YNbO4 (Cmcm)

YNbO4 was derived from ScVO4 (Cmcm) by replacing Sc by Lu, then replacing V by Nb, then replacing Lu by Y.

How was it computed?
The geometry is from r2SCAN (our DFT code, 500 eV cutoff) under symmetry constraints. Single-point runs followed with the hybrid HSE06 (our DFT code). Values from PBEsol (our DFT code) and the machine-learned potential MACE-MPA-0 follow a separate relaxation.

Computing times, on virtual CPUs of a shared AMD EPYC server
Method | k-points | One run
r2SCAN (our DFT code) | 6×6×4 | 49 s on 1 CPU
PBEsol (our DFT code) | 6×6×4 | 32 s on 1 CPU
r2SCAN+D3(BJ) (our DFT code) | 6×6×4 | 25 s on 1 CPU
TASK (VASP) | 6×6×4 | not given
HISS (our DFT code) | 3×3×2 | 33 s on 1 CPU
HSE06 (our DFT code) | 3×3×2 | 32 s on 1 CPU
HSE06+BSE (VASP) | 5×5×3 | not given
MACE-MPA-0 | n/a | under 1 s on 1 CPU
One run is the wall time to compute the 12-atom cell from scratch, at fixed geometry with those k-points, plus any analysis of its bands, orbitals and charges, which differs between methods. The time of a method with +BSE in its name includes its semilocal bands and screening, but not the run whose gap it borrows.

What does the calculation predict?
Property | r2SCAN | HSE06 | PBEsol | MACE-MPA-0
Band gap (eV) | 4.77 | 5.85 | 4.20 | n/a
Formation energy (eV/atom) | −3.287 | n/a | −3.072 | −3.150
Volume per atom (Å³) | 16.24 | n/a | 16.07 | 16.98
Mean static permittivity | 10.1 | n/a | 10.7 | n/a
Bulk modulus (GPa) | n/a | n/a | 61 | 47
Harmonic-mean electron mass (m_e) | 0.951 | n/a | 0.904 | n/a
Mean electronic permittivity | 3.42 | n/a | 3.68 | n/a

In r2SCAN the gap is direct; the valence edge is mainly O p; the conduction edge is mainly Nb d and Y d. Excitons were added by the Bethe-Salpeter equation (HSE06+BSE, in VASP), on PBEsol bands moved rigidly to the gap of HSE06. In tests, such excitons' binding energies lay up to 35% above those of published calculations. The ions are held still. In a polar crystal their screening weakens the real binding, at times severalfold if it is well under 1 eV. The equation's k-mesh and limited bands can put its refractive index 5% off, or 10% near the absorption edge. HSE06's gap is often 1 to 3 eV too narrow in a wide-gap crystal, and about 1 eV in a thin film, which puts the excitons too low by as much, and an index up to 15% too high. In HSE06+BSE, the lowest direct exciton's binding energy is 1.12 eV, the lowest bright exciton's energy is 4.79 eV and the mean refractive index at 589 nm is 1.97. The binding energy counts from the smallest direct gap, and that exciton is dark or weak.

What has been measured?
A sample of this composition has been made, with a cell that fits C2/c (quoted by Mindat.org (n.d.)).

What is known of its stability?
At 0 K, r2SCAN finds no imaginary vibration at the zone centre.

Where are the atoms?
data_YNbO4
_symmetry_space_group_name_H-M 'Cmcm'
_symmetry_Int_Tables_number 63
_cell_length_a 6.124
_cell_length_b 8.952
_cell_length_c 7.108
_cell_angle_alpha 90
_cell_angle_beta 90
_cell_angle_gamma 90
loop_
_atom_site_label
_atom_site_fract_x
_atom_site_fract_y
_atom_site_fract_z
O1 0 0.2467 0.5434
O2 0.2373 0.0229 0.25
Y1 0 0 0
Nb1 0 0.6361 0.25

Y has 6 O at 2.23 to 2.30 Å; Nb has 4 O at 1.80 to 1.90 Å.